Relaxed structures: Ta2Se3

Films of Ta2Se3 with (010) faces were cut to different thicknesses. Each has the bulk's composition, and bare surfaces. The in-plane lattice was held at the bulk's, and all atoms relaxed.

The (010) surface of Ta2Se3 (P21/m), 5.0 Å film, relaxed in r2SCAN:
15
Lattice="9.2767 -0.0465 0 -1.6094 6.4044 0 0 0 16.36" pbc="T T F"
Se 2.376 3.084 6.013
Se 7.72 5.304 6.15
Se 4.379 6.031 6.42
Ta 1.307 0.939 6.895
Ta 4.258 1.487 6.907
Se 8.716 2.118 8.18
Se 5.754 3.098 8.18
Ta 3.437 4.06 8.18
Se 1.44 5.951 8.18
Ta 6.445 6.098 8.18
Ta 1.307 0.939 9.465
Ta 4.258 1.487 9.453
Se 4.379 6.031 9.94
Se 7.72 5.304 10.21
Se 2.376 3.084 10.347

The (010) surface of Ta2Se3 (P21/m), 5.0 Å film, relaxed in PBEsol:
15
Lattice="9.1245 -0.0026 0 -1.5531 6.3191 0 0 0 16.36" pbc="T T F"
Se 2.325 3.089 6.028
Se 7.657 5.225 6.171
Se 4.331 5.961 6.403
Ta 1.275 0.942 6.893
Ta 4.21 1.519 6.909
Se 8.524 2.107 8.18
Se 5.729 3.107 8.18
Ta 3.404 4.073 8.18
Se 1.456 5.909 8.18
Ta 6.342 5.986 8.18
Ta 1.275 0.942 9.467
Ta 4.21 1.519 9.451
Se 4.331 5.961 9.957
Se 7.657 5.225 10.189
Se 2.325 3.089 10.332

The (010) surface of Ta2Se3 (P21/m), 6.7 Å film, relaxed in r2SCAN:
20
Lattice="9.2767 -0.0465 0 -1.6094 6.4044 0 0 0 18.04" pbc="T T F"
Se 2.72 2.878 5.969
Se -1.21 5.317 6.094
Se 4.514 6.116 6.271
Ta 1.276 0.978 6.96
Ta 4.476 1.451 7.082
Se 8.649 1.825 8.171
Se 5.763 3.214 8.228
Ta 3.511 4.468 8.235
Ta 6.6 5.734 8.266
Se 1.457 6.242 8.338
Se 6.21 0.116 9.702
Ta 1.067 0.624 9.774
Ta 4.157 1.89 9.805
Se 1.904 3.144 9.812
Se -0.982 4.533 9.869
Ta 3.191 4.907 10.958
Ta 6.391 5.38 11.08
Se 3.153 0.242 11.769
Se 8.878 1.041 11.946
Se 4.948 3.48 12.071

The (010) surface of Ta2Se3 (P21/m), 6.7 Å film, relaxed in PBEsol:
20
Lattice="9.1245 -0.0026 0 -1.5531 6.3191 0 0 0 18.04" pbc="T T F"
Se 2.66 2.905 6.032
Se -1.107 5.2 6.127
Se 4.51 6.021 6.229
Ta 1.305 0.954 7.004
Ta 4.412 1.418 7.097
Se 5.724 3.147 8.249
Ta 3.51 4.433 8.197
Ta 6.485 5.691 8.181
Se 8.538 1.849 8.252
Se 1.488 6.141 8.397
Se 6.083 0.176 9.643
Ta 4.061 1.883 9.843
Se 1.847 3.169 9.791
Se -0.967 4.468 9.788
Ta 1.087 0.625 9.859
Ta 3.159 4.899 10.943
Ta 6.266 5.362 11.036
Se 3.061 0.296 11.811
Se 8.678 1.116 11.913
Se 4.911 3.412 12.008

The (010) surface of Ta2Se3 (P21/m), 8.4 Å film, relaxed in r2SCAN:
25
Lattice="9.2767 -0.0465 0 -1.6094 6.4044 0 0 0 19.72" pbc="T T F"
Se 2.318 3.009 5.896
Se -1.342 5.341 6.055
Se 4.388 6.171 6.417
Ta 1.227 0.982 6.968
Ta 4.233 1.69 6.967
Ta 3.544 4.201 8.013
Ta 6.527 5.749 8.144
Se 8.589 1.841 8.187
Se 5.844 3.123 8.151
Se 1.45 6.285 8.245
Ta 0.941 0.715 9.86
Ta 4.284 1.876 9.86
Se 2.019 3.192 9.86
Se 8.072 4.624 9.86
Se 4.449 6.063 9.86
Se 8.589 1.841 11.534
Se 1.45 6.285 11.475
Se 5.844 3.123 11.569
Ta 6.527 5.749 11.576
Ta 3.544 4.201 11.707
Ta 1.227 0.982 12.752
Ta 4.233 1.69 12.753
Se 4.388 6.171 13.303
Se -1.342 5.341 13.665
Se 2.318 3.009 13.824

The (010) surface of Ta2Se3 (P21/m), 8.4 Å film, relaxed in PBEsol:
25
Lattice="9.1245 -0.0026 0 -1.5531 6.3191 0 0 0 19.72" pbc="T T F"
Se 2.288 3.049 5.957
Se -1.29 5.277 6.126
Se 4.37 6.125 6.439
Ta 1.223 0.997 6.993
Ta 4.184 1.678 6.993
Ta 3.483 4.211 8.073
Se 8.435 1.846 8.237
Se 5.774 3.092 8.207
Ta 6.407 5.674 8.261
Se 1.49 6.175 8.264
Ta 1.006 0.694 9.86
Ta 4.147 1.82 9.86
Se 1.92 3.197 9.86
Se -1.057 4.564 9.86
Se 4.362 6.035 9.86
Se 8.435 1.846 11.483
Se 5.774 3.092 11.513
Ta 6.407 5.674 11.459
Se 1.49 6.175 11.456
Ta 3.483 4.211 11.647
Ta 1.223 0.997 12.727
Ta 4.184 1.678 12.727
Se 4.37 6.125 13.281
Se -1.29 5.277 13.595
Se 2.288 3.049 13.763

The (010) surface of Ta2Se3 (P21/m), 10.1 Å film, relaxed in r2SCAN:
30
Lattice="9.2767 -0.0465 0 -1.6094 6.4044 0 0 0 21.4" pbc="T T F"
Se 2.416 3.049 5.804
Se -1.224 5.374 5.915
Se 4.542 6.122 6.231
Ta 4.369 1.59 6.766
Ta 1.424 0.986 6.919
Ta 3.58 4.144 7.831
Ta 6.642 5.899 7.864
Se 5.87 3.116 8.007
Se 1.64 6.077 8.042
Se 8.726 1.912 8.172
Ta 4.19 1.722 9.447
Ta 1.386 0.872 9.592
Se 4.518 6.089 9.747
Se 7.988 4.891 9.795
Se 2.218 3.37 9.904
Se 5.449 2.988 11.496
Se -0.321 1.467 11.605
Se 3.149 0.269 11.653
Ta 6.281 5.486 11.808
Ta 3.478 4.636 11.953
Se -1.058 4.445 13.228
Se 6.027 0.281 13.358
Se 1.797 3.242 13.393
Ta 1.025 0.459 13.536
Ta 4.087 2.214 13.569
Ta 6.243 5.372 14.481
Ta 3.299 4.768 14.634
Se 3.126 0.236 15.169
Se 8.891 0.984 15.485
Se 5.251 3.309 15.596

The (010) surface of Ta2Se3 (P21/m), 10.1 Å film, relaxed in PBEsol:
30
Lattice="9.1245 -0.0026 0 -1.5531 6.3191 0 0 0 21.4" pbc="T T F"
Se 2.312 3.081 5.941
Se -1.232 5.385 6.096
Se 4.46 6.125 6.371
Ta 4.254 1.654 6.902
Ta 1.282 1.064 7.061
Ta 3.506 4.215 7.968
Se 5.812 3.14 8.095
Ta 6.493 5.712 8.241
Se 8.47 1.869 8.336
Se 1.564 6.176 8.266
Ta 4.142 1.913 9.648
Se -1.004 4.597 9.816
Se 4.415 6.08 9.801
Ta 1.138 0.73 9.866
Se 1.993 3.291 9.883
Se 5.578 3.026 11.517
Ta 6.434 5.587 11.534
Se 3.157 0.237 11.599
Se 8.575 1.719 11.584
Ta 3.429 4.403 11.752
Se 6.008 0.14 13.134
Se -0.898 4.447 13.064
Ta 1.078 0.605 13.159
Se 1.76 3.176 13.305
Ta 4.065 2.101 13.432
Ta 6.289 5.253 14.339
Ta 3.317 4.663 14.498
Se 3.111 0.192 15.029
Se 8.803 0.931 15.304
Se 5.259 3.235 15.459
